Relaxed structures: UCu2As2

In UCu2As2, one Cu atom in 12 was replaced by Ag, Pt or Au. All runs used one cell of 30 atoms, in which the atoms and the lattice relaxed.

Ag substituting for Cu in UCu2As2 (P-3m1), 1 in 12, spin-polarized, relaxed in PBEsol:
{"group": "P31m", "cell": {"a": 6.963, "c": 12.985}, "sites": [["Ag", "1a", 0, 0, 0.186], ["As", "1a", 0, 0, 0.3822], ["As", "1a", 0, 0, 0.8678], ["As", "2b", "1/3", "2/3", 0.3713], ["As", "2b", "1/3", "2/3", 0.8719], ["As", "3c", 0, 0.3324, 0.6288], ["As", "3c", 0, 0.3475, 0.1248], ["Cu", "1a", 0, 0, 0.6784], ["Cu", "2b", "1/3", "2/3", 0.1815], ["Cu", "2b", "1/3", "2/3", 0.6816], ["Cu", "3c", 0, 0.3326, 0.3196], ["Cu", "3c", 0, 0.3352, 0.8186], ["U", "3c", 0, 0.6626, 0.5013], ["U", "3c", 0, 0.6718, 0.9979]]}

Pt substituting for Cu in UCu2As2 (P-3m1), 1 in 12, spin-polarized, relaxed in PBEsol:
{"group": "P31m", "cell": {"a": 6.955, "c": 12.901}, "sites": [["As", "1a", 0, 0, 0.376], ["As", "1a", 0, 0, 0.8685], ["As", "2b", "1/3", "2/3", 0.371], ["As", "2b", "1/3", "2/3", 0.8737], ["As", "3c", 0, 0.3334, 0.6283], ["As", "3c", 0, 0.3439, 0.127], ["Cu", "1a", 0, 0, 0.6782], ["Cu", "2b", "1/3", "2/3", 0.1808], ["Cu", "2b", "1/3", "2/3", 0.6822], ["Cu", "3c", 0, 0.3311, 0.3191], ["Cu", "3c", 0, 0.3354, 0.8194], ["Pt", "1a", 0, 0, 0.1775], ["U", "3c", 0, 0.665, 0.5001], ["U", "3c", 0, 0.6716, 0.0007]]}

Au substituting for Cu in UCu2As2 (P-3m1), 1 in 12, spin-polarized, relaxed in PBEsol:
{"group": "P31m", "cell": {"a": 6.966, "c": 12.971}, "sites": [["As", "1a", 0, 0, 0.3804], ["As", "1a", 0, 0, 0.867], ["As", "2b", "1/3", "2/3", 0.3717], ["As", "2b", "1/3", "2/3", 0.8725], ["As", "3c", 0, 0.3329, 0.6288], ["As", "3c", 0, 0.35, 0.1256], ["Au", "1a", 0, 0, 0.1808], ["Cu", "1a", 0, 0, 0.6774], ["Cu", "2b", "1/3", "2/3", 0.1822], ["Cu", "2b", "1/3", "2/3", 0.6819], ["Cu", "3c", 0, 0.3325, 0.3198], ["Cu", "3c", 0, 0.3357, 0.8189], ["U", "3c", 0, 0.6635, 0.5013], ["U", "3c", 0, 0.6729, 0.9982]]}

Au substituting for Cu in UCu2As2 (P-3m1), 1 in 12, spin-polarized, relaxed in r2SCAN:
{"group": "P31m", "cell": {"a": 7.037, "c": 13.295}, "sites": [["As", "1a", 0, 0, 0.3772], ["As", "1a", 0, 0, 0.8673], ["As", "2b", "1/3", "2/3", 0.3711], ["As", "2b", "1/3", "2/3", 0.8706], ["As", "3c", 0, 0.3333, 0.63], ["As", "3c", 0, 0.3502, 0.1276], ["Au", "1a", 0, 0, 0.1799], ["Cu", "1a", 0, 0, 0.6819], ["Cu", "2b", "1/3", "2/3", 0.1855], ["Cu", "2b", "1/3", "2/3", 0.6844], ["Cu", "3c", 0, 0.3339, 0.3171], ["Cu", "3c", 0, 0.335, 0.8158], ["U", "3c", 0, 0.665, 0.5014], ["U", "3c", 0, 0.6715, 0.9983]]}
